Relaxed structures: Cs2Li2TiO4

One point defect at a time was put into Cs2Li2TiO4: Li vacancy (4-fold site); O vacancy (site 2 of 4); O vacancy (site 3 of 4). The perfect cell has 36 atoms. Its lattice was held, and the atoms relaxed.

Cs2Li2TiO4 (P-1), relaxed in r2SCAN:
{"group": "P-1", "cell": {"a": 5.795, "b": 5.902, "c": 9.386, "alpha": 83.48, "beta": 74.31, "gamma": 86.64}, "sites": [["Cs", "2i", 0.0306, 0.1474, 0.2831], ["Cs", "2i", 0.2829, 0.7261, 0.0148], ["Li", "2i", 0.1932, 0.5845, 0.4248], ["Li", "2i", 0.4298, 0.1793, 0.4402], ["O", "2i", 0.13, 0.3618, 0.6047], ["O", "2i", 0.2391, 0.2045, 0.8987], ["O", "2i", 0.4035, 0.8626, 0.4022], ["O", "2i", 0.4768, 0.4265, 0.291], ["Ti", "2i", 0.3601, 0.3188, 0.7099]]}

Cs2Li2TiO4 (P-1), relaxed in PBEsol:
{"group": "P-1", "cell": {"a": 5.766, "b": 5.867, "c": 9.262, "alpha": 83.3, "beta": 73.94, "gamma": 86.32}, "sites": [["Cs", "2i", 0.0318, 0.1474, 0.2813], ["Cs", "2i", 0.2826, 0.7251, 0.015], ["Li", "2i", 0.1931, 0.5864, 0.4237], ["Li", "2i", 0.4278, 0.1812, 0.4408], ["O", "2i", 0.1301, 0.3605, 0.6062], ["O", "2i", 0.2371, 0.2021, 0.9047], ["O", "2i", 0.4011, 0.8646, 0.401], ["O", "2i", 0.4771, 0.4277, 0.2876], ["Ti", "2i", 0.3598, 0.317, 0.713]]}

A neutral Li vacancy (4-fold site) in Cs2Li2TiO4 (P-1), 36-atom cell, spin-polarized, relaxed in r2SCAN:
35
Lattice="-5.4479 5.8933 0.0089 6.1415 5.8908 0.0095 3.2567 -0.9062 -8.991" pbc="T T T"
Cs -0.6 3.399 -8.903
Cs 5.17 3.338 -8.78
O 2.389 3.952 -8.074
O 2.765 9.6 -8.07
O 0.993 1.944 -6.419
Ti 2.019 3.443 -6.378
Cs 4.531 6.092 -6.429
Cs -1.208 6.257 -6.384
O 1.558 7.665 -6.377
Ti 2.471 9.242 -6.324
O 7.063 4.717 -5.49
O 3.504 3.263 -5.35
O 4.042 9.121 -5.365
O 1 4.582 -5.338
Li -0.207 2.966 -5.157
Li 1.169 0.663 -5.057
Li 1.421 6.448 -4.954
Li 2.443 4.413 -3.958
Li 2.901 10.37 -4.002
Li 3.805 2.066 -3.836
Li 4.087 7.936 -3.8
O -0.101 1.801 -3.552
O 2.869 6.313 -3.6
O -2.946 6.365 -3.582
O 0.217 7.448 -3.408
Cs 5.321 4.634 -2.92
Ti 1.477 1.637 -2.591
O 2.508 3.131 -2.574
Ti 1.844 7.438 -2.566
O 2.785 9.001 -2.649
Cs -0.626 4.706 -2.459
O 1.207 1.166 -0.881
O 1.645 6.974 -0.839
Cs -1.168 7.553 -0.19
Cs 4.548 7.335 -0.084

A neutral Li vacancy (4-fold site) in Cs2Li2TiO4 (P-1), 36-atom cell, spin-polarized, relaxed in PBEsol:
35
Lattice="-5.4044 5.8417 0.0005 6.1268 5.871 0.0217 3.2219 -0.8939 -8.8492" pbc="T T T"
Cs -0.611 3.369 -8.767
Cs 5.145 3.328 -8.642
O 2.38 3.937 -7.996
O 2.769 9.568 -7.995
O 0.975 1.939 -6.348
Ti 2.005 3.432 -6.301
Cs 4.511 6.066 -6.342
Cs -1.181 6.212 -6.318
O 1.567 7.613 -6.319
Ti 2.464 9.188 -6.259
O 7.001 4.702 -5.4
O 3.484 3.246 -5.272
O 0.985 4.568 -5.263
O 4.031 9.073 -5.29
Li -0.213 2.955 -5.088
Li 1.149 0.66 -4.983
Li 1.418 6.441 -4.871
Li 2.431 4.393 -3.89
Li 2.911 10.295 -3.946
Li 3.79 2.05 -3.757
Li 4.077 7.887 -3.724
O -0.101 1.786 -3.482
O -2.909 6.303 -3.524
O 2.875 6.271 -3.521
O 0.23 7.404 -3.31
Cs 5.306 4.606 -2.887
O 2.792 8.951 -2.571
Ti 1.472 1.623 -2.527
O 2.503 3.113 -2.508
Ti 1.853 7.39 -2.48
Cs -0.625 4.682 -2.407
O 1.211 1.163 -0.811
O 1.668 6.935 -0.748
Cs -1.135 7.517 -0.185
Cs 4.548 7.304 -0.069

A neutral O vacancy (site 2 of 4) in Cs2Li2TiO4 (P-1), 36-atom cell, relaxed in r2SCAN:
35
Lattice="-5.4479 5.8933 0.0089 6.1415 5.8908 0.0095 3.2567 -0.9062 -8.991" pbc="T T T"
Cs 5.179 3.323 -8.823
Cs -0.601 3.444 -8.798
O 2.43 3.852 -8.078
O 2.742 9.806 -8.045
O 1.13 1.86 -6.363
Ti 2.153 3.364 -6.378
Cs -1.29 6.113 -6.36
Cs 4.576 6.094 -6.391
O 1.44 7.773 -6.398
Ti 2.489 9.265 -6.362
O 3.728 3.227 -5.426
O 1.116 4.537 -5.393
O 4.088 9.087 -5.439
O 6.919 4.533 -5.347
Li -0.128 2.917 -5.185
Li 0.203 8.826 -5.155
Li 1.505 6.411 -5.125
Li 1.122 0.544 -5.016
Li 2.464 4.442 -3.954
Li 2.788 10.331 -3.903
Li 3.732 2.083 -3.81
Li 4.129 7.959 -3.821
O 2.84 6.343 -3.684
O -0.115 1.757 -3.574
O -2.958 6.336 -3.606
O 0.179 7.678 -3.556
Ti 1.819 7.543 -2.767
Ti 1.463 1.611 -2.615
O 2.481 3.117 -2.62
Cs -0.598 4.749 -2.567
O 2.852 9.005 -2.561
Cs 5.154 4.763 -2.447
O 1.204 1.119 -0.916
Cs -1.301 7.429 -0.072
Cs 4.622 7.565 -0.106

A neutral O vacancy (site 2 of 4) in Cs2Li2TiO4 (P-1), 36-atom cell, relaxed in PBEsol:
35
Lattice="-5.4044 5.8417 0.0005 6.1268 5.871 0.0217 3.2219 -0.8939 -8.8492" pbc="T T T"
Cs 5.15 3.318 -8.684
Cs -0.607 3.409 -8.655
O 2.416 3.838 -8.002
O 2.742 9.765 -7.962
O 1.115 1.854 -6.291
Ti 2.137 3.354 -6.303
Cs -1.279 6.071 -6.284
Cs 4.559 6.066 -6.29
O 1.436 7.734 -6.331
Ti 2.487 9.222 -6.282
O 4.08 9.052 -5.355
O 3.706 3.224 -5.345
O 1.099 4.522 -5.319
O 6.871 4.535 -5.26
Li -0.128 2.909 -5.113
Li 0.216 8.781 -5.083
Li 1.49 6.389 -5.043
Li 1.103 0.553 -4.932
Li 2.466 4.408 -3.89
Li 2.806 10.259 -3.84
Li 3.713 2.068 -3.736
Li 4.129 7.915 -3.742
O 2.852 6.303 -3.613
O -0.111 1.74 -3.504
O -2.915 6.277 -3.544
O 0.199 7.614 -3.494
Ti 1.83 7.492 -2.703
Ti 1.46 1.595 -2.543
O 2.478 3.098 -2.541
Cs -0.588 4.716 -2.512
O 2.857 8.947 -2.48
Cs 5.136 4.747 -2.376
O 1.2 1.1 -0.847
Cs -1.283 7.377 -0.066
Cs 4.614 7.529 -0.092

A neutral O vacancy (site 3 of 4) in Cs2Li2TiO4 (P-1), 36-atom cell, relaxed in r2SCAN:
35
Lattice="-5.4479 5.8933 0.0089 6.1415 5.8908 0.0095 3.2567 -0.9062 -8.991" pbc="T T T"
Cs -0.534 3.42 -8.915
Cs 5.177 3.358 -8.818
O 2.81 9.674 -8.164
O 2.42 3.924 -8.053
Cs -1.25 6.098 -6.475
Cs 4.544 6.113 -6.471
Ti 2.593 9.15 -6.478
O 1.069 1.924 -6.39
Ti 2.13 3.4 -6.37
O 1.385 7.804 -6.335
O 3.697 3.2 -5.401
O 1.115 4.565 -5.354
O 4.063 9.183 -5.354
Li -0.159 2.965 -5.172
Li 0.13 8.698 -5.156
Li 1.156 0.684 -5.011
Li 1.477 6.446 -5.027
Li 2.482 4.435 -3.951
Li 2.947 10.303 -3.941
Li 3.718 2.048 -3.788
Li 4.097 7.946 -3.8
O -0.111 1.756 -3.59
O -2.983 6.328 -3.58
O 2.83 6.343 -3.619
O 0.2 7.656 -3.513
Ti 1.441 1.616 -2.587
O 2.472 3.114 -2.603
Ti 1.812 7.509 -2.601
O 2.855 9.002 -2.591
Cs -0.548 4.761 -2.528
Cs 5.154 4.757 -2.465
O 1.155 1.143 -0.89
O 1.561 6.983 -0.913
Cs -1.22 7.502 -0.164
Cs 4.518 7.445 -0.063

A neutral O vacancy (site 3 of 4) in Cs2Li2TiO4 (P-1), 36-atom cell, relaxed in PBEsol:
35
Lattice="-5.4044 5.8417 0.0005 6.1268 5.871 0.0217 3.2219 -0.8939 -8.8492" pbc="T T T"
Cs -0.544 3.394 -8.778
Cs 5.139 3.335 -8.671
O 2.798 9.649 -8.074
O 2.399 3.907 -7.981
Cs -1.244 6.057 -6.389
Cs 4.543 6.079 -6.394
Ti 2.597 9.098 -6.402
O 1.057 1.91 -6.317
Ti 2.113 3.388 -6.297
O 1.378 7.771 -6.268
O 3.675 3.199 -5.326
O 1.095 4.547 -5.284
O 4.057 9.138 -5.282
Li -0.158 2.949 -5.102
Li 0.145 8.67 -5.076
Li 1.14 0.677 -4.928
Li 1.47 6.422 -4.95
Li 2.482 4.404 -3.895
Li 2.947 10.239 -3.862
Li 3.699 2.036 -3.715
Li 4.094 7.893 -3.726
O 2.84 6.301 -3.553
O -0.111 1.737 -3.518
O -2.941 6.268 -3.514
O 0.216 7.607 -3.443
Ti 1.438 1.603 -2.516
O 2.466 3.099 -2.532
Cs -0.534 4.732 -2.478
Ti 1.823 7.459 -2.532
O 2.871 8.945 -2.511
Cs 5.121 4.747 -2.399
O 1.156 1.134 -0.817
O 1.574 6.925 -0.848
Cs -1.19 7.452 -0.165
Cs 4.519 7.428 -0.059
